Cubic FeIrPdGa from first principles

FeIrPdGa was derived from FeIrNiGa (F-43m) by replacing Ni by Pd.

How was it computed?
Our DFT code relaxed the cell in r2SCAN, with our DFT code's soft PAW datasets, plane waves to 500 eV, Gaussian smearing of 0.1 eV. A copy was also relaxed with the hybrid HSE06 (our DFT code), PBEsol (our DFT code) and the machine-learned potential SevenNet-0.

Computing times, on virtual CPUs of a shared AMD EPYC server
Method | k-points | One run
r2SCAN (our DFT code) | 10×10×10 | 50 s on 1 CPU
r2SCAN (VASP) | 10×10×10 | not given
PBEsol (our DFT code) | 10×10×10 | 31 s on 1 CPU
TM (VASP) | 10×10×10 | not given
r2SCAN+rVV10 (our DFT code) | 10×10×10 | 33 s on 1 CPU
HSE12s (our DFT code) | 8×8×8 | 46 s on 6 CPUs
HSE06 (our DFT code) | 8×8×8 | 42 s on 6 CPUs
SevenNet-0 | n/a | under 1 s on 1 CPU
PBEsol+DMFT (w2dynamics) | 18×18×18 | not given
One run is the wall time to compute the 4-atom cell from scratch, at fixed geometry with those k-points, plus any analysis of its bands, orbitals and charges, which differs between methods. DMFT's k-points and times are for primitive cells, which can have fewer atoms, and one run covers its bands and all the iterations of its loop.

A machine-learned potential finds that this structure, once disturbed, distorts and gains at least 23 meV per atom. r2SCAN tends to overstate a metal's moments. The Fermi velocity is from interpolated bands, which at times puts it 10 to 20% too low. HSE06 tends to make a metal's bands too wide and its moments too large, so a GGA is often nearer to measurement. The density of states is a broadened average over interpolated bands, and can be 20% or more from the value at the Fermi level itself. Bulk FeIrPdGa was computed with parallel spins. At its relaxed geometry under PBEsol, one antiparallel start ends about 15 meV per magnetic atom higher, and no other order was tried.

What does the calculation predict?
Property | r2SCAN | HSE06 | PBEsol | SevenNet-0
Formation energy (eV/atom) | −0.345 | −0.512 | −0.241 | −0.312
Spin moment per atom (μB) | 0.96 | 1.02 | 0.86 | n/a
Volume per atom (Å³) | 13.91 | 14.00 | 13.60 | 14.16
Density of states at E_F (states/eV per atom) | 0.72 | 0.49 | 0.94 | n/a
Highest phonon at Γ (cm⁻¹) | n/a | n/a | 210 | 191
Mean Fermi velocity (10⁵ m/s) | 3.3 | n/a | 2.5 | n/a

It has no band gap in r2SCAN, and the states at the Fermi level are mainly Fe d and Ir d. It has none in HSE12s or HSE06 either. Dynamical mean-field theory (PBEsol+DMFT in w2dynamics; U = 6.6 eV and J = 0.82 eV on Fe d; U = 5.1 eV and J = 0.7 eV on Pd d) describes the paramagnet at 600 K. Such results depend on U and J. The paramagnet is a metal whose carriers scatter strongly off the large moments of Fe, so no mass enhancement is given. It has unscreened d moments of up to 2.8 μB.

What is known of its stability?
At 0 K, PBEsol finds it unstable against strain.

Where are the atoms?
The crystal is cubic (F-43m). Its primitive cell in fractional coordinates:
a, b, c = 4.285, 4.285, 4.285 Å; α, β, γ = 60°, 60°, 60°
Fe 0 0 0
Pd 0.75 0.75 0.75
Ga 0.5 0.5 0.5
Ir 0.25 0.25 0.25